Relaxed structures: CsMgCl3

A uniaxial stress strained CsMgCl3 along [0001]. Positive strain is tensile. Indices refer to the conventional cell of the ordered crystal (P63/mmc). The atoms and the rest of the lattice relaxed, so that the only stress is the imposed one.

CsMgCl3 (P63/mmc), relaxed in r2SCAN+rVV10 (VASP):
{"group": "P6_3/mmc", "cell": {"a": 7.178, "c": 6.107}, "sites": [["Cl", "6h", 0.158, 0.316, 0.25], ["Cs", "2d", "1/3", "2/3", 0.75], ["Mg", "2a", 0, 0, 0]]}

CsMgCl3 (P63/mmc), relaxed in LDA (CP2K):
{"group": "P6_3/mmc", "cell": {"a": 7.001, "c": 6.11}, "sites": [["Cl", "6h", 0.162, 0.3241, 0.25], ["Cs", "2d", "1/3", "2/3", 0.75], ["Mg", "2a", 0, 0, 0]]}

CsMgCl3 (P63/mmc), -0.75% uniaxial strain along [0001], relaxed in PBE (VASP):
{"group": "P6_3/mmc", "cell": {"a": 7.454, "c": 6.212}, "sites": [["Cl", "6h", 0.1532, 0.3063, 0.25], ["Cs", "2d", "1/3", "2/3", 0.75], ["Mg", "2a", 0, 0, 0]]}

CsMgCl3 (P63/mmc), -0.75% uniaxial strain along [0001], relaxed in r2SCAN+rVV10 (VASP):
{"group": "P6_3/mmc", "cell": {"a": 7.185, "c": 6.061}, "sites": [["Cl", "6h", 0.1581, 0.3163, 0.25], ["Cs", "2d", "1/3", "2/3", 0.75], ["Mg", "2a", 0, 0, 0]]}

CsMgCl3 (P63/mmc), -0.75% uniaxial strain along [0001], relaxed in LDA (CP2K):
{"group": "P6_3/mmc", "cell": {"a": 7.008, "c": 6.063}, "sites": [["Cl", "6h", 0.1622, 0.3244, 0.25], ["Cs", "2d", "1/3", "2/3", 0.75], ["Mg", "2a", 0, 0, 0]]}

CsMgCl3 (P63/mmc), +0.75% uniaxial strain along [0001], relaxed in PBE (VASP):
{"group": "P6_3/mmc", "cell": {"a": 7.441, "c": 6.305}, "sites": [["Cl", "6h", 0.1528, 0.3056, 0.25], ["Cs", "2d", "1/3", "2/3", 0.75], ["Mg", "2a", 0, 0, 0]]}

CsMgCl3 (P63/mmc), +0.75% uniaxial strain along [0001], relaxed in r2SCAN+rVV10 (VASP):
{"group": "P6_3/mmc", "cell": {"a": 7.172, "c": 6.153}, "sites": [["Cl", "6h", 0.1578, 0.3156, 0.25], ["Cs", "2d", "1/3", "2/3", 0.75], ["Mg", "2a", 0, 0, 0]]}

CsMgCl3 (P63/mmc), +0.75% uniaxial strain along [0001], relaxed in LDA (CP2K):
{"group": "P6_3/mmc", "cell": {"a": 6.995, "c": 6.155}, "sites": [["Cl", "6h", 0.1618, 0.3237, 0.25], ["Cs", "2d", "1/3", "2/3", 0.75], ["Mg", "2a", 0, 0, 0]]}

CsMgCl3 (P63/mmc), +1.5% uniaxial strain along [0001], relaxed in PBE (VASP):
{"group": "P6_3/mmc", "cell": {"a": 7.435, "c": 6.352}, "sites": [["Cl", "6h", 0.1526, 0.3053, 0.25], ["Cs", "2d", "1/3", "2/3", 0.75], ["Mg", "2a", 0, 0, 0]]}

CsMgCl3 (P63/mmc), +1.5% uniaxial strain along [0001], relaxed in r2SCAN+rVV10 (VASP):
{"group": "P6_3/mmc", "cell": {"a": 7.166, "c": 6.199}, "sites": [["Cl", "6h", 0.1577, 0.3153, 0.25], ["Cs", "2d", "1/3", "2/3", 0.75], ["Mg", "2a", 0, 0, 0]]}

CsMgCl3 (P63/mmc), +1.5% uniaxial strain along [0001], relaxed in LDA (CP2K):
{"group": "P6_3/mmc", "cell": {"a": 6.989, "c": 6.201}, "sites": [["Cl", "6h", 0.1616, 0.3233, 0.25], ["Cs", "2d", "1/3", "2/3", 0.75], ["Mg", "2a", 0, 0, 0]]}

CsMgCl3 (P63/mmc), +1.5% uniaxial strain along [0001], other dimensions held, relaxed in PBE (VASP):
{"group": "P6_3/mmc", "cell": {"a": 7.447, "c": 6.352}, "sites": [["Cl", "6h", 0.1524, 0.3048, 0.25], ["Cs", "2d", "1/3", "2/3", 0.75], ["Mg", "2a", 0, 0, 0]]}

CsMgCl3 (P63/mmc), +1.5% uniaxial strain along [0001], other dimensions held, relaxed in r2SCAN+rVV10 (VASP):
{"group": "P6_3/mmc", "cell": {"a": 7.178, "c": 6.199}, "sites": [["Cl", "6h", 0.1575, 0.3149, 0.25], ["Cs", "2d", "1/3", "2/3", 0.75], ["Mg", "2a", 0, 0, 0]]}

CsMgCl3 (P63/mmc), +1.5% uniaxial strain along [0001], other dimensions held, relaxed in LDA (CP2K):
{"group": "P6_3/mmc", "cell": {"a": 7.001, "c": 6.201}, "sites": [["Cl", "6h", 0.1614, 0.3229, 0.25], ["Cs", "2d", "1/3", "2/3", 0.75], ["Mg", "2a", 0, 0, 0]]}
